Relaxed structures: MnRu5Al4

Films of MnRu5Al4 with (110) faces were cut to different thicknesses. Each has the bulk's composition, and bare surfaces. The in-plane lattice was held at the bulk's, and all atoms relaxed.

The (110) surface of MnRu5Al4 (P4/mmm), 4.2 Å film, spin-polarized, relaxed in PBEsol:
20
Lattice="14.8952 0 0 0 4.1891 0 0 0 15.0946" pbc="T T F"
Al 2.888 2.095 6.306
Al 12.007 2.095 6.306
Al 6.028 2.095 6.407
Al 8.867 2.095 6.407
Ru 7.448 0 6.511
Mn 0 2.095 6.472
Ru 1.427 0 6.638
Ru 13.469 0 6.638
Ru 4.43 0 6.721
Ru 10.466 0 6.721
Ru 4.43 2.095 8.374
Ru 10.466 2.095 8.374
Ru 1.427 2.095 8.456
Ru 13.469 2.095 8.456
Mn 0 0 8.623
Ru 7.448 2.095 8.584
Al 6.028 0 8.687
Al 8.867 0 8.687
Al 2.888 0 8.789
Al 12.007 0 8.789

The (110) surface of MnRu5Al4 (P4/mmm), 6.3 Å film, spin-polarized, relaxed in PBEsol:
30
Lattice="14.8952 0 0 0 4.1891 0 0 0 17.1891" pbc="T T F"
Al 2.97 2.095 6.438
Al 11.925 2.095 6.438
Ru 4.445 0 6.513
Ru 7.448 0 6.539
Ru 10.45 0 6.513
Mn 0 2.095 6.548
Al 5.945 2.095 6.507
Al 8.95 2.095 6.507
Ru 1.473 0 6.626
Ru 13.422 0 6.626
Mn 0 0 8.595
Al 3.031 0 8.595
Al 5.944 0 8.595
Al 8.951 0 8.595
Al 11.864 0 8.595
Ru 1.437 2.095 8.595
Ru 4.429 2.095 8.595
Ru 7.448 2.095 8.595
Ru 10.466 2.095 8.595
Ru 13.458 2.095 8.595
Ru 1.473 0 10.563
Ru 13.422 0 10.563
Mn 0 2.095 10.641
Ru 4.445 0 10.676
Ru 7.448 0 10.65
Ru 10.45 0 10.676
Al 5.945 2.095 10.682
Al 8.95 2.095 10.682
Al 2.97 2.095 10.751
Al 11.925 2.095 10.751

The (110) surface of MnRu5Al4 (P4/mmm), 8.4 Å film, spin-polarized, relaxed in PBEsol:
40
Lattice="14.8952 0 0 0 4.1891 0 0 0 19.2837" pbc="T T F"
Al 2.96 2.095 6.436
Al 11.935 2.095 6.436
Ru 4.447 0 6.503
Ru 7.448 0 6.524
Ru 10.448 0 6.503
Mn 0 2.095 6.548
Al 5.953 2.095 6.489
Al 8.942 2.095 6.489
Ru 1.457 0 6.641
Ru 13.438 0 6.641
Mn 0 0 8.627
Al 3.024 0 8.605
Al 5.95 0 8.6
Al 8.946 0 8.6
Al 11.871 0 8.605
Ru 1.45 2.095 8.603
Ru 4.44 2.095 8.586
Ru 7.448 2.095 8.602
Ru 10.455 2.095 8.586
Ru 13.445 2.095 8.603
Ru 1.45 0 10.681
Ru 4.44 0 10.697
Ru 7.448 0 10.682
Ru 10.455 0 10.697
Ru 13.445 0 10.681
Mn 0 2.095 10.656
Al 3.024 2.095 10.679
Al 5.95 2.095 10.684
Al 8.946 2.095 10.684
Al 11.871 2.095 10.679
Ru 1.457 2.095 12.643
Ru 13.438 2.095 12.643
Mn 0 0 12.736
Al 2.96 0 12.847
Al 5.953 0 12.794
Al 8.942 0 12.794
Al 11.935 0 12.847
Ru 4.447 2.095 12.78
Ru 7.448 2.095 12.759
Ru 10.448 2.095 12.78
